Relaxed structures: LuYAl2O6

Biaxial strain was applied to LuYAl2O6 in the (0001) plane. Positive strain is tensile. The atoms and the rest of the lattice relaxed, so that the only stress is the imposed one.

LuYAl2O6 (R32), -2% biaxial strain in the (0001) plane, relaxed in PBE (VASP):
{"group": "R32", "cell": {"a": 5.174, "c": 12.815}, "sites": [["Al", "6c", 0, 0, 0.25], ["Lu", "3b", 0, 0, 0.5], ["O", "9d", 0, 0.4263, 0], ["O", "9e", 0, 0.5828, 0.5], ["Y", "3a", 0, 0, 0]]}

LuYAl2O6 (R32), -1% biaxial strain in the (0001) plane, relaxed in PBE (VASP):
{"group": "R32", "cell": {"a": 5.227, "c": 12.747}, "sites": [["Al", "6c", 0, 0, 0.25], ["Lu", "3b", 0, 0, 0.5], ["O", "9d", 0, 0.4241, 0], ["O", "9e", 0, 0.5847, 0.5], ["Y", "3a", 0, 0, 0]]}

LuYAl2O6 (R32), +1% biaxial strain in the (0001) plane, relaxed in PBE (VASP):
{"group": "R32", "cell": {"a": 5.332, "c": 12.622}, "sites": [["Al", "6c", 0, 0, 0.2501], ["Lu", "3b", 0, 0, 0.5], ["O", "9d", 0, 0.4201, 0], ["O", "9e", 0, 0.5882, 0.5], ["Y", "3a", 0, 0, 0]]}

LuYAl2O6 (R32), +2% biaxial strain in the (0001) plane, relaxed in PBE (VASP):
{"group": "R32", "cell": {"a": 5.385, "c": 12.565}, "sites": [["Al", "6c", 0, 0, 0.2502], ["Lu", "3b", 0, 0, 0.5], ["O", "9d", 0, 0.4183, 0], ["O", "9e", 0, 0.5898, 0.5], ["Y", "3a", 0, 0, 0]]}

LuYAl2O6 (R32), +2% biaxial strain in the (0001) plane, other dimensions held, relaxed in PBE (VASP):
{"group": "R32", "cell": {"a": 5.385, "c": 12.683}, "sites": [["Al", "6c", 0, 0, 0.2502], ["Lu", "3b", 0, 0, 0.5], ["O", "9d", 0, 0.4183, 0], ["O", "9e", 0, 0.59, 0.5], ["Y", "3a", 0, 0, 0]]}
